Relaxed structures: SnGe4SiN8

One point defect at a time was put into SnGe4SiN8: N vacancy (next to 2 Ge and 1 Si); Ge vacancy; Si-on-Ge antisite. The perfect cell has 28 atoms. Its lattice was held, and the atoms relaxed.

SnGe4SiN8 (I-4), relaxed in HSE06:
{"group": "I-4", "cell": {"a": 6.858, "c": 6.885}, "sites": [["Ge", "8g", 0.1206, 0.7474, 0.8804], ["N", "8g", 0.0312, 0.2865, 0.1053], ["N", "8g", 0.0314, 0.2343, 0.6651], ["Si", "2c", 0, 0.5, 0.25], ["Sn", "2b", 0, 0, 0.5]]}

SnGe4SiN8 (I-4), relaxed in r2SCAN+D3(BJ)-ATM:
{"group": "I-4", "cell": {"a": 6.849, "c": 6.874}, "sites": [["Ge", "8g", 0.1204, 0.7475, 0.8806], ["N", "8g", 0.0305, 0.2358, 0.6643], ["N", "8g", 0.0306, 0.286, 0.1063], ["Si", "2c", 0, 0.5, 0.25], ["Sn", "2b", 0, 0, 0.5]]}

A neutral N vacancy (next to 2 Ge and 1 Si) in SnGe4SiN8 (I-4), 28-atom cell, spin-polarized, relaxed in HSE06:
27
Lattice="-6.8579 0 0 0 -6.8579 0 0 0 6.8847" pbc="T T T"
Sn -3.426 -3.404 -0.001
N -6.647 -4.978 0.716
Ge -5.101 -6.075 0.792
Ge -1.696 -0.728 0.753
N -3.664 -5.016 1.146
N -3.167 -1.788 1.12
Si -6.764 -3.59 1.762
N -5.328 -0.309 2.235
N -1.621 -6.632 2.333
Ge -2.608 -5.151 2.611
Ge -4.226 -1.701 2.596
N -1.42 -3.627 2.69
N -5.359 -3.233 2.727
Sn -0.002 -0.018 3.472
N -3.674 -5.391 4.135
N -3.215 -1.468 4.152
Ge -5.156 -4.245 4.295
Ge -1.675 -2.571 4.263
N -6.654 -5.23 4.556
N -0.195 -1.615 4.627
Si -3.474 -6.854 5.137
N -1.757 -3.56 5.804
N -5.036 -3.208 5.757
Ge -0.839 -5.109 6.032
N -2.055 -6.531 6.114
N -4.915 -0.236 6.143
Ge -6.132 -1.787 6.24

A neutral N vacancy (next to 2 Ge and 1 Si) in SnGe4SiN8 (I-4), 28-atom cell, spin-polarized, relaxed in PBEsol:
27
Lattice="-6.8655 0 0 0 -6.8655 0 0 0 6.8972" pbc="T T T"
N -6.673 -5.002 0.732
Ge -1.649 -0.735 0.745
Ge -5.106 -6.079 0.787
N -3.654 -5.032 1.136
N -3.157 -1.769 1.105
Si -6.78 -3.594 1.769
N -5.325 -0.312 2.232
N -1.64 -6.667 2.353
Ge -2.613 -5.164 2.62
Ge -4.216 -1.704 2.595
N -1.431 -3.634 2.693
N -5.354 -3.24 2.718
Sn -6.86 -0.013 3.478
N -3.678 -5.392 4.157
N -3.231 -1.486 4.174
Ge -5.164 -4.236 4.308
Ge -1.676 -2.575 4.268
N -6.677 -5.214 4.552
N -0.171 -1.637 4.612
Si -3.481 -0.002 5.147
N -1.737 -3.539 5.837
N -5.079 -3.212 5.797
Ge -0.843 -5.115 6.045
N -2.05 -6.551 6.114
N -4.933 -0.226 6.14
Ge -6.164 -1.764 6.262
Sn -3.435 -3.401 6.895

A neutral N vacancy (next to 2 Ge and 1 Si) in SnGe4SiN8 (I-4), 28-atom cell, spin-polarized, relaxed in r2SCAN:
27
Lattice="-6.8632 0 0 0 -6.8632 0 0 0 6.889" pbc="T T T"
Sn -3.43 -3.405 0
N -6.655 -4.985 0.722
Ge -5.103 -6.081 0.79
Ge -1.686 -0.736 0.754
N -3.665 -5.025 1.145
N -3.174 -1.779 1.118
Si -6.772 -3.597 1.769
N -5.329 -0.31 2.234
N -1.63 -6.641 2.336
Ge -2.613 -5.157 2.614
Ge -4.228 -1.702 2.6
N -1.424 -3.632 2.692
N -5.362 -3.238 2.726
Sn -0.002 -0.016 3.473
N -3.678 -5.396 4.142
N -3.219 -1.47 4.16
Ge -5.16 -4.246 4.299
Ge -1.676 -2.573 4.265
N -6.663 -5.226 4.559
N -0.186 -1.627 4.62
Si -3.475 -6.86 5.141
N -1.753 -3.559 5.811
N -5.045 -3.207 5.761
Ge -0.841 -5.114 6.038
N -2.055 -6.539 6.116
N -4.918 -0.228 6.138
Ge -6.14 -1.781 6.242

A neutral N vacancy (next to 2 Ge and 1 Si) in SnGe4SiN8 (I-4), 28-atom cell, spin-polarized, relaxed in r2SCAN+D3(BJ)-ATM:
27
Lattice="-6.8488 0 0 0 -6.8488 0 0 0 6.8736" pbc="T T T"
Sn -3.423 -3.397 -0.001
N -6.644 -4.977 0.723
Ge -5.094 -6.067 0.788
Ge -1.677 -0.735 0.75
N -3.654 -5.017 1.14
N -3.165 -1.773 1.112
Si -6.758 -3.582 1.758
N -5.316 -0.308 2.229
N -1.627 -6.633 2.334
Ge -2.605 -5.147 2.608
Ge -4.216 -1.698 2.593
N -1.422 -3.62 2.681
N -5.348 -3.23 2.716
Sn 0 -0.017 3.469
N -3.668 -5.382 4.135
N -3.215 -1.471 4.154
Ge -5.15 -4.234 4.288
Ge -1.673 -2.569 4.254
N -6.652 -5.211 4.544
N -0.183 -1.627 4.611
Si -3.469 -6.847 5.13
N -1.746 -3.548 5.801
N -5.042 -3.203 5.755
Ge -0.838 -5.103 6.025
N -2.047 -6.529 6.1
N -4.914 -0.228 6.124
Ge -6.134 -1.778 6.236

A neutral Ge vacancy in SnGe4SiN8 (I-4), 28-atom cell, spin-polarized, relaxed in HSE06:
27
Lattice="-6.8579 0 0 0 -6.8579 0 0 0 6.8847" pbc="T T T"
N -6.619 -4.865 0.684
N -0.286 -1.961 0.678
Ge -5.106 -6.008 0.834
Ge -1.745 -0.841 0.859
N -3.67 -4.957 1.176
N -3.205 -1.841 1.163
Si -0.01 -3.406 1.671
N -1.536 -6.62 2.278
N -5.143 -0.13 2.385
Ge -2.575 -5.168 2.619
N -5.399 -3.177 2.588
Ge -4.26 -1.717 2.631
N -1.423 -3.669 2.72
Sn -6.804 -6.771 3.466
N -3.444 -5.474 4.22
Ge -1.663 -2.626 4.245
N -3.253 -1.567 4.233
N -0.159 -1.621 4.496
N -6.699 -5.121 4.572
Si -3.393 -0.068 5.191
N -1.898 -3.714 5.689
N -5.221 -3.304 5.853
Ge -0.862 -5.159 6.073
Ge -6.068 -1.712 6.063
N -4.931 -0.179 6.135
N -1.985 -6.682 6.218
Sn -3.493 -3.399 6.827

A neutral Ge vacancy in SnGe4SiN8 (I-4), 28-atom cell, spin-polarized, relaxed in PBEsol:
27
Lattice="-6.8655 0 0 0 -6.8655 0 0 0 6.8972" pbc="T T T"
N -6.635 -4.887 0.687
N -0.28 -1.968 0.683
Ge -5.113 -6.037 0.823
Ge -1.736 -0.841 0.868
N -3.654 -4.991 1.16
N -3.209 -1.839 1.17
Si -6.846 -3.407 1.689
N -1.506 -6.61 2.281
N -5.14 -0.135 2.395
N -5.386 -3.211 2.581
Ge -4.284 -1.756 2.645
Ge -2.594 -5.183 2.655
N -1.435 -3.666 2.713
Sn -6.783 -6.723 3.513
N -3.445 -5.456 4.246
Ge -1.669 -2.622 4.245
N -3.256 -1.57 4.239
N -6.735 -5.017 4.544
N -0.152 -1.612 4.497
Si -3.391 -0.047 5.176
N -1.895 -3.675 5.733
N -5.289 -3.395 5.876
Ge -0.867 -5.161 6.06
Ge -6.062 -1.757 6.069
N -4.933 -0.199 6.132
N -1.979 -6.697 6.227
Sn -3.543 -3.396 6.832

A neutral Ge vacancy in SnGe4SiN8 (I-4), 28-atom cell, spin-polarized, relaxed in r2SCAN:
27
Lattice="-6.8632 0 0 0 -6.8632 0 0 0 6.889" pbc="T T T"
N -6.625 -4.871 0.687
N -0.285 -1.964 0.682
Ge -5.11 -6.017 0.832
Ge -1.745 -0.841 0.862
N -3.673 -4.963 1.177
N -3.208 -1.841 1.166
Si -0.002 -3.408 1.679
N -1.535 -6.622 2.279
N -5.14 -0.133 2.389
Ge -2.584 -5.174 2.63
N -5.401 -3.187 2.592
Ge -4.268 -1.733 2.635
N -1.424 -3.672 2.719
Sn -6.803 -6.762 3.477
N -3.451 -5.472 4.225
Ge -1.665 -2.628 4.245
N -3.257 -1.569 4.239
N -0.155 -1.625 4.495
N -6.703 -5.098 4.569
Si -3.395 -0.059 5.187
N -1.894 -3.712 5.696
N -5.239 -3.322 5.849
Ge -0.859 -5.165 6.071
Ge -6.07 -1.724 6.066
N -4.936 -0.179 6.133
N -1.987 -6.689 6.222
Sn -3.506 -3.399 6.824

A neutral Ge vacancy in SnGe4SiN8 (I-4), 28-atom cell, spin-polarized, relaxed in r2SCAN+D3(BJ)-ATM:
27
Lattice="-6.8488 0 0 0 -6.8488 0 0 0 6.8736" pbc="T T T"
N -6.612 -4.865 0.689
N -0.281 -1.959 0.683
Ge -5.099 -6.006 0.83
Ge -1.741 -0.839 0.86
N -3.662 -4.955 1.169
N -3.205 -1.835 1.16
Si -0.001 -3.402 1.678
N -1.536 -6.611 2.28
N -5.124 -0.13 2.388
Ge -2.582 -5.162 2.625
N -5.386 -3.188 2.591
Ge -4.26 -1.733 2.631
N -1.426 -3.662 2.71
Sn -6.786 -6.743 3.471
N -3.449 -5.453 4.22
Ge -1.66 -2.621 4.234
N -3.251 -1.568 4.232
N -0.151 -1.622 4.48
N -6.69 -5.076 4.552
Si -3.389 -0.058 5.175
N -1.886 -3.7 5.685
N -5.233 -3.323 5.834
Ge -0.854 -5.154 6.056
Ge -6.057 -1.723 6.051
N -4.928 -0.179 6.117
N -1.979 -6.676 6.204
Sn -3.501 -3.392 6.803

A neutral Si-on-Ge antisite in SnGe4SiN8 (I-4), 28-atom cell, relaxed in HSE06:
28
Lattice="-6.8579 0 0 0 -6.8579 0 0 0 6.8847" pbc="T T T"
N -6.626 -4.892 0.725
N -0.204 -1.988 0.729
Ge -5.122 -6.053 0.824
Ge -1.735 -0.829 0.828
N -3.658 -5.031 1.128
N -3.216 -1.847 1.138
Si -6.848 -3.448 1.751
N -1.615 -6.625 2.313
N -5.258 -0.25 2.298
Ge -2.635 -5.146 2.624
Ge -4.265 -1.733 2.632
N -1.465 -3.649 2.732
N -5.394 -3.274 2.803
Sn -6.848 -6.816 3.446
N -3.725 -5.349 4.168
N -3.21 -1.44 4.161
Si -5.166 -4.258 4.282
Ge -1.693 -2.579 4.262
N -6.562 -5.209 4.587
N -0.225 -1.569 4.582
Si -3.442 -6.835 5.157
N -1.813 -3.644 5.731
N -5.024 -3.236 5.661
Ge -6.027 -1.758 6.047
Ge -0.8 -5.111 6.052
N -1.966 -6.622 6.157
N -4.89 -0.237 6.163
Sn -3.437 -3.44 6.848

A neutral Si-on-Ge antisite in SnGe4SiN8 (I-4), 28-atom cell, relaxed in PBEsol:
28
Lattice="-6.8655 0 0 0 -6.8655 0 0 0 6.8972" pbc="T T T"
N -6.639 -4.903 0.735
N -0.198 -1.984 0.741
Ge -5.13 -6.062 0.823
Ge -1.736 -0.829 0.827
N -3.65 -5.051 1.119
N -3.232 -1.836 1.13
Si -6.854 -3.451 1.754
N -1.632 -6.645 2.327
N -5.25 -0.239 2.313
Ge -2.64 -5.15 2.632
Ge -4.27 -1.737 2.639
N -1.473 -3.648 2.728
N -5.395 -3.286 2.801
Sn -6.858 -6.822 3.452
N -3.725 -5.349 4.184
N -3.22 -1.447 4.178
Si -5.169 -4.262 4.287
Ge -1.697 -2.582 4.267
N -6.577 -5.204 4.589
N -0.214 -1.583 4.58
Si -3.446 -6.841 5.165
N -5.038 -3.245 5.676
N -1.801 -3.636 5.751
Ge -0.8 -5.119 6.065
Ge -6.035 -1.759 6.062
N -1.963 -6.636 6.158
N -4.902 -0.231 6.165
Sn -3.441 -3.444 6.86

A neutral Si-on-Ge antisite in SnGe4SiN8 (I-4), 28-atom cell, relaxed in r2SCAN:
28
Lattice="-6.8632 0 0 0 -6.8632 0 0 0 6.889" pbc="T T T"
N -6.632 -4.895 0.728
N -0.203 -1.989 0.733
Ge -5.127 -6.06 0.824
Ge -1.736 -0.829 0.828
N -3.659 -5.04 1.128
N -3.22 -1.843 1.138
Si -6.852 -3.45 1.752
N -1.622 -6.632 2.315
N -5.257 -0.249 2.301
Ge -2.638 -5.15 2.627
Ge -4.268 -1.735 2.634
N -1.466 -3.651 2.731
N -5.399 -3.28 2.804
Sn -6.855 -6.821 3.449
N -3.729 -5.352 4.174
N -3.213 -1.44 4.167
Si -5.17 -4.26 4.284
Ge -1.694 -2.582 4.264
N -6.567 -5.208 4.59
N -0.223 -1.575 4.584
Si -3.445 -6.839 5.159
N -1.809 -3.645 5.735
N -5.031 -3.238 5.663
Ge -0.8 -5.116 6.056
Ge -6.032 -1.759 6.052
N -1.968 -6.628 6.157
N -4.894 -0.236 6.164
Sn -3.44 -3.443 6.853

A neutral Si-on-Ge antisite in SnGe4SiN8 (I-4), 28-atom cell, relaxed in r2SCAN+D3(BJ)-ATM:
28
Lattice="-6.8488 0 0 0 -6.8488 0 0 0 6.8736" pbc="T T T"
N -6.62 -4.888 0.729
N -0.2 -1.982 0.734
Ge -5.116 -6.047 0.822
Ge -1.732 -0.827 0.825
N -3.648 -5.033 1.122
N -3.216 -1.836 1.132
Si -6.838 -3.443 1.748
N -1.622 -6.622 2.313
N -5.242 -0.245 2.299
Ge -2.633 -5.139 2.622
Ge -4.259 -1.732 2.629
N -1.466 -3.642 2.722
N -5.385 -3.275 2.795
Sn -6.84 -6.806 3.441
N -3.719 -5.339 4.167
N -3.208 -1.44 4.16
Si -5.159 -4.251 4.274
Ge -1.691 -2.576 4.253
N -6.556 -5.195 4.577
N -0.22 -1.575 4.571
Si -3.438 -6.825 5.148
N -1.802 -3.635 5.725
N -5.023 -3.233 5.653
Ge -0.798 -5.106 6.043
Ge -6.019 -1.755 6.039
N -1.961 -6.616 6.14
N -4.886 -0.234 6.147
Sn -3.433 -3.435 6.837
